Relaxed structures: Pt4Ge3Si3

In Pt4Ge3Si3, every Pt atom was replaced by Ni or Au. Each began in the structure of Pt4Ge3Si3, and the atoms and the lattice relaxed within its symmetry.

Au4Ge3Si3 (P-6m2), held on the lattice of Pt4Ge3Si3, relaxed in PBE (VASP):
{"group": "P-6m2", "cell": {"a": 4.022, "c": 12.372}, "sites": [["Au", "2h", "1/3", "2/3", 0.1116], ["Au", "2i", "2/3", "1/3", 0.3921], ["Ge", "1a", 0, 0, 0], ["Ge", "2h", "1/3", "2/3", 0.3163], ["Si", "1b", 0, 0, 0.5], ["Si", "2i", "2/3", "1/3", 0.1841]]}
